Relaxed structures: La3AgSiS7

One point defect at a time was put into La3AgSiS7: La vacancy; La interstitial; Ar interstitial. The perfect cell has 24 atoms. Its lattice was held, and the atoms relaxed.

La3AgSiS7 (P63), relaxed in PBEsol (GPAW):
{"group": "P6_3", "cell": {"a": 10.326, "c": 5.761}, "sites": [["Ag", "2a", 0, 0, 0.423], ["La", "6c", 0.1228, 0.7634, 0.3828], ["S", "2b", "1/3", "2/3", 0.164], ["S", "6c", 0.0894, 0.8237, 0.8943], ["S", "6c", 0.1151, 0.5242, 0.6538], ["Si", "2b", "1/3", "2/3", 0.7972]]}

La3AgSiS7 (P63), relaxed in LDA (CP2K):
{"group": "P6_3", "cell": {"a": 10.264, "c": 5.73}, "sites": [["Ag", "2a", 0, 0, 0.4194], ["La", "6c", 0.1228, 0.763, 0.8823], ["S", "2b", "1/3", "2/3", 0.6649], ["S", "6c", 0.0894, 0.8229, 0.3931], ["S", "6c", 0.1155, 0.5249, 0.1556], ["Si", "2b", "1/3", "2/3", 0.2994]]}

A neutral La interstitial in La3AgSiS7 (P63), 24-atom cell, relaxed in r2SCAN (VASP):
25
Lattice="0 0 5.8161 10.4877 0 0 -5.2439 9.0826 0" pbc="T T T"
S 2.075 4.585 0.035
Ag 5.14 9.021 0.182
La 2.115 7.389 0.353
S 8.272 1.05 0.476
La -0.431 3.317 0.493
S 1.939 1.267 0.647
S 5.233 6.589 0.578
La -2.566 7.629 0.705
Si 5.616 2.811 1.229
S -0.354 6.305 1.909
S 5.312 0.844 1.958
S 7.312 3.843 1.993
S 4.059 3.792 2.259
La 1.711 4.866 3.115
Ag 5.102 9.061 3.06
S 3.048 7.546 3.31
S -0.042 2.498 3.412
La 7.607 1.377 3.544
S -3.25 7.998 3.479
La 5.66 5.683 3.709
La 3.031 1.506 3.804
Si -0.351 6.542 4.111
S -2.004 5.342 4.822
S -0.311 8.542 4.85
S 5.457 2.946 4.971

A neutral La interstitial in La3AgSiS7 (P63), 24-atom cell, relaxed in PBEsol (GPAW):
25
Lattice="0 0 5.7606 10.326 0 0 -5.163 8.9426 0" pbc="T T T"
S 2.096 4.506 0.022
Ag 5.037 8.906 0.194
La 2.068 7.296 0.373
S 8.104 1.077 0.493
La -0.419 3.29 0.502
S 5.118 6.497 0.595
S 1.894 1.278 0.674
La -2.531 7.517 0.708
Si 5.585 2.722 1.171
S 5.22 0.757 1.932
S -0.335 6.164 1.856
S 7.237 3.822 1.974
S 4.009 3.712 2.19
Ag 5.049 8.914 3.046
La 1.716 4.781 3.085
S 2.994 7.436 3.291
S -0.05 2.462 3.398
La 7.493 1.356 3.511
S -3.163 7.856 3.469
La 5.539 5.61 3.665
La 2.956 1.498 3.765
Si -0.347 6.426 4.089
S -2.025 5.232 4.779
S -0.3 8.45 4.804
S 5.367 2.898 4.853

A neutral La interstitial in La3AgSiS7 (P63), 24-atom cell, relaxed in LDA (CP2K):
25
Lattice="0 0 5.7295 10.2635 0 0 -5.1318 8.8885 0" pbc="T T T"
S 2.09 4.445 0.007
Ag 5.009 8.846 0.237
La 2.061 7.232 0.369
S 8.047 1.055 0.502
La -0.439 3.267 0.508
S 5.091 6.442 0.596
S 1.882 1.281 0.691
La -2.511 7.481 0.699
Si 5.545 2.713 1.157
S -0.336 6.131 1.833
S 5.169 0.764 1.905
S 7.189 3.795 1.957
S 3.987 3.704 2.158
La 1.692 4.735 3.068
Ag 5.016 8.855 3.075
S 2.978 7.378 3.268
S -0.07 2.44 3.389
La 7.432 1.331 3.498
S -3.131 7.819 3.45
La 5.511 5.578 3.637
La 2.939 1.511 3.754
Si -0.336 6.416 4.041
S -1.983 5.21 4.731
S 5.342 2.889 4.825
S -0.278 8.412 4.765

A neutral Ar interstitial in La3AgSiS7 (P63), 24-atom cell, relaxed in r2SCAN (VASP):
25
Lattice="0 0 5.8161 10.4877 0 0 -5.2439 9.0826 0" pbc="T T T"
La -0.877 3.008 0.337
S 1.786 1.558 0.526
Ag 5.231 8.984 0.522
S 8.137 0.614 0.594
S 5.785 6.621 0.639
La 2.782 6.822 0.717
La -2.143 8.035 0.705
Si 5.336 3.015 1.162
S 4.836 1.122 1.975
S 7.201 3.598 1.99
S 3.921 4.303 2.042
Ar 1.021 4.188 2.057
S 0.113 6.915 2.197
Ag 5.263 8.956 3.441
La 7.26 0.826 3.484
S -0.677 2.179 3.478
S -2.898 8.316 3.523
La 2.561 2.123 3.572
La 5.965 5.763 3.593
S 3.462 7.322 3.581
Si 0.018 6.291 4.2
S 5.316 2.985 4.882
S 1.419 4.835 4.918
S -1.823 5.458 4.899
S 0.396 8.113 5.198

A neutral Ar interstitial in La3AgSiS7 (P63), 24-atom cell, relaxed in PBEsol (GPAW):
25
Lattice="0 0 5.7606 10.326 0 0 -5.163 8.9426 0" pbc="T T T"
La -0.854 2.933 0.313
S 1.749 1.551 0.532
Ag 5.154 8.821 0.509
S 8.001 0.596 0.572
S 5.71 6.48 0.651
La 2.764 6.703 0.721
La -2.115 7.909 0.705
Si 5.239 2.978 1.118
S 4.723 1.092 1.947
S 7.113 3.537 1.971
Ar 0.918 4.209 2.043
S 3.812 4.253 2.025
S 0.199 6.964 2.209
La 7.129 0.773 3.419
S -0.658 2.134 3.402
Ag 5.184 8.792 3.401
La 2.468 2.101 3.515
S -2.832 8.163 3.505
La 5.875 5.655 3.564
S 3.408 7.174 3.574
Si 0.053 6.217 4.188
S 5.219 2.924 4.774
S 1.441 4.718 4.879
S -1.795 5.361 4.862
S 0.416 8.03 5.22
